Relaxed structures: BaHg

Films of BaHg with (110) faces were cut to different thicknesses. Each has the bulk's composition, and bare surfaces. The in-plane lattice was held at the bulk's, and all atoms relaxed.

The (110) surface of BaHg (Pm-3m), 8.7 Å film, relaxed in PBEsol (VASP):
6
Lattice="4.0839 0 0 0 5.7755 0 0 0 18.7754" pbc="T T F"
Ba 0 2.888 6.466
Hg 2.042 0 6.7
Ba 0 0 9.388
Hg 2.042 2.888 9.388
Hg 2.042 0 12.075
Ba 0 2.888 12.31

The (110) surface of BaHg (Pm-3m), 11.6 Å film, relaxed in PBEsol (VASP):
8
Lattice="4.0839 0 0 0 5.7755 0 0 0 21.6631" pbc="T T F"
Ba 0 2.888 6.425
Hg 2.042 0 6.765
Hg 2.042 2.888 9.181
Ba 0 0 9.484
Ba 0 2.888 12.179
Hg 2.042 0 12.482
Hg 2.042 2.888 14.898
Ba 0 0 15.239

The (110) surface of BaHg (Pm-3m), 14.4 Å film, relaxed in PBEsol (VASP):
10
Lattice="4.0839 0 0 0 5.7755 0 0 0 24.5509" pbc="T T F"
Ba 0 2.888 6.443
Hg 2.042 0 6.722
Hg 2.042 2.888 9.247
Ba 0 0 9.457
Hg 2.042 0 12.275
Ba 0 2.888 12.275
Ba 0 0 15.094
Hg 2.042 2.888 15.304
Hg 2.042 0 17.829
Ba 0 2.888 18.108

The (110) surface of BaHg (Pm-3m), 17.3 Å film, relaxed in PBEsol (VASP):
12
Lattice="4.0839 0 0 0 5.7755 0 0 0 27.4386" pbc="T T F"
Ba 0 2.888 6.432
Hg 2.042 0 6.729
Hg 2.042 2.888 9.222
Ba 0 0 9.444
Hg 2.042 0 12.32
Ba 0 2.888 12.256
Hg 2.042 2.888 15.119
Ba 0 0 15.182
Ba 0 2.888 17.994
Hg 2.042 0 18.216
Hg 2.042 2.888 20.709
Ba 0 0 21.006
